K2As4S7 (C2/c)

This crystal was built from K2Sb4S7 (C2/c) by replacing Sb by As.

We optimised the atoms and lattice with plane-wave r2SCAN in VASP, keeping the symmetry. We then ran the hybrid HSE06@PBE (GPAW) on the result. For comparison we relaxed it with PBEsol (VASP) and the machine-learned potential PET-OMAD-S.

Computing times, on virtual CPUs of a shared Intel Xeon server
Method | k-points | One run
r2SCAN (VASP) | 4×4×1 | not given
PBEsol (VASP) | 4×4×1 | not given
MS2 (VASP) | 4×4×1 | not given
HSE06@PBE (GPAW) | 2×2×1 | 1.8 min on 6 CPUs
PET-OMAD-S | n/a | under 1 s on 1 CPU
One run is the wall time to compute the 26-atom cell from scratch, at fixed geometry with those k-points, plus any analysis of its bands, orbitals and charges, which differs between methods.

The formation energy's elemental references include the S8 molecule.

Monoclinic, C2/c (No. 15), with a = 9.804 Å, b = 7.782 Å, c = 17.619 Å, β = 92.1°
S 8f (0.101, 0.388, 0.3436), 8f (0.236, 0.258, 0.1318), 4e (0, 0.025, 1/4), 8f (0.025, 0.700, 0.0329)
K 8f (0.332, 0.129, 0.3004)
As 8f (0.348, 0.021, 0.0402), 8f (0.027, 0.151, 0.1290)

At 0 K, PET-OMAD-S finds no imaginary vibration at the zone centre.

Band gap (eV): r2SCAN gives 2.00, HSE06@PBE gives 2.52, PBEsol gives 1.57
Formation energy (eV/atom): r2SCAN gives −0.544, PBEsol gives −0.469, PET-OMAD-S gives −0.469
Volume per atom (Å³): r2SCAN gives 25.83, PBEsol gives 24.34, PET-OMAD-S gives 24.39
Bulk modulus (GPa): PET-OMAD-S gives 19
Harmonic-mean electron mass (m_e): r2SCAN gives 1.734, PBEsol gives 0.889
Harmonic-mean hole mass (m_e): r2SCAN gives 1.57

In r2SCAN the gap is indirect; the valence edge is mainly S p; the conduction edge is mainly As p and S p.